Relaxed structures: Pb3Sn2SSe4

In Pb3Sn2SSe4, every Sn atom was replaced by Cu, Ge or Hg. Each began in the structure of Pb3Sn2SSe4, and the atoms and the lattice relaxed within its symmetry.

Pb3Sn2SSe4 (R3m), relaxed in r2SCAN (VASP):
{"group": "R3m", "cell": {"a": 4.294, "c": 52.635}, "sites": [["Pb", "3a", 0, 0, 0.2003], ["Pb", "3a", 0, 0, 0.399], ["Pb", "3a", 0, 0, 0.6027], ["S", "3a", 0, 0, 0.3016], ["Se", "3a", 0, 0, 0.1004], ["Se", "3a", 0, 0, 0.4989], ["Se", "3a", 0, 0, 0.6977], ["Se", "3a", 0, 0, 0.9015], ["Sn", "3a", 0, 0, 0.7997], ["Sn", "3a", 0, 0, 0.9983]]}

Pb3Sn2SSe4 (R3m), relaxed in PBEsol (VASP):
{"group": "R3m", "cell": {"a": 4.242, "c": 51.994}, "sites": [["Pb", "3a", 0, 0, 0.2003], ["Pb", "3a", 0, 0, 0.3989], ["Pb", "3a", 0, 0, 0.6028], ["S", "3a", 0, 0, 0.3017], ["Se", "3a", 0, 0, 0.1005], ["Se", "3a", 0, 0, 0.4989], ["Se", "3a", 0, 0, 0.6976], ["Se", "3a", 0, 0, 0.9016], ["Sn", "3a", 0, 0, 0.7996], ["Sn", "3a", 0, 0, 0.9981]]}

Pb3Cu2SSe4 (R3m), unstable to distortion according to a learned potential, relaxed in PBEsol (VASP):
{"group": "R3m", "cell": {"a": 3.963, "c": 48.545}, "sites": [["Cu", "3a", 0, 0, 0.0001], ["Cu", "3a", 0, 0, 0.203], ["Pb", "3a", 0, 0, 0.3916], ["Pb", "3a", 0, 0, 0.6012], ["Pb", "3a", 0, 0, 0.8048], ["S", "3a", 0, 0, 0.6891], ["Se", "3a", 0, 0, 0.0986], ["Se", "3a", 0, 0, 0.3059], ["Se", "3a", 0, 0, 0.5102], ["Se", "3a", 0, 0, 0.8954]]}

Pb3Ge2SSe4 (R3m), unstable to distortion according to a learned potential, relaxed in PBEsol (VASP):
{"group": "R3m", "cell": {"a": 4.118, "c": 51.102}, "sites": [["Ge", "3a", 0, 0, 0.7994], ["Ge", "3a", 0, 0, 0.9998], ["Pb", "3a", 0, 0, 0.1992], ["Pb", "3a", 0, 0, 0.3997], ["Pb", "3a", 0, 0, 0.6054], ["S", "3a", 0, 0, 0.3045], ["Se", "3a", 0, 0, 0.1019], ["Se", "3a", 0, 0, 0.4944], ["Se", "3a", 0, 0, 0.6949], ["Se", "3a", 0, 0, 0.9009]]}

Pb3Hg2SSe4 (R3m), unstable to distortion according to a learned potential, relaxed in r2SCAN (VASP):
{"group": "R3m", "cell": {"a": 4.239, "c": 51.091}, "sites": [["Hg", "3a", 0, 0, 0.2001], ["Hg", "3a", 0, 0, 0.9997], ["Pb", "3a", 0, 0, 0.3951], ["Pb", "3a", 0, 0, 0.6005], ["Pb", "3a", 0, 0, 0.8005], ["S", "3a", 0, 0, 0.697], ["Se", "3a", 0, 0, 0.0992], ["Se", "3a", 0, 0, 0.3042], ["Se", "3a", 0, 0, 0.5044], ["Se", "3a", 0, 0, 0.8992]]}

Pb3Hg2SSe4 (R3m), unstable to distortion according to a learned potential, relaxed in PBEsol (VASP):
{"group": "R3m", "cell": {"a": 4.191, "c": 50.324}, "sites": [["Hg", "3a", 0, 0, 0.0007], ["Hg", "3a", 0, 0, 0.201], ["Pb", "3a", 0, 0, 0.3955], ["Pb", "3a", 0, 0, 0.601], ["Pb", "3a", 0, 0, 0.801], ["S", "3a", 0, 0, 0.696], ["Se", "3a", 0, 0, 0.0985], ["Se", "3a", 0, 0, 0.3038], ["Se", "3a", 0, 0, 0.504], ["Se", "3a", 0, 0, 0.8985]]}

Pb3Ge2SSe4 (R3m), held on the lattice of Pb3Sn2SSe4, relaxed in r2SCAN (VASP):
{"group": "R3m", "cell": {"a": 4.293, "c": 52.699}, "sites": [["Ge", "3a", 0, 0, 0.1983], ["Ge", "3a", 0, 0, 0.9979], ["Pb", "3a", 0, 0, 0.3927], ["Pb", "3a", 0, 0, 0.5977], ["Pb", "3a", 0, 0, 0.7984], ["S", "3a", 0, 0, 0.6988], ["Se", "3a", 0, 0, 0.1014], ["Se", "3a", 0, 0, 0.3069], ["Se", "3a", 0, 0, 0.5074], ["Se", "3a", 0, 0, 0.9006]]}

Pb3Ge2SSe4 (R3m), held on the lattice of Pb3Sn2SSe4, relaxed in PBEsol (VASP):
{"group": "R3m", "cell": {"a": 4.241, "c": 51.981}, "sites": [["Ge", "3a", 0, 0, 0.0011], ["Ge", "3a", 0, 0, 0.8007], ["Pb", "3a", 0, 0, 0.2006], ["Pb", "3a", 0, 0, 0.4013], ["Pb", "3a", 0, 0, 0.6066], ["S", "3a", 0, 0, 0.3026], ["Se", "3a", 0, 0, 0.1005], ["Se", "3a", 0, 0, 0.4933], ["Se", "3a", 0, 0, 0.6938], ["Se", "3a", 0, 0, 0.8996]]}
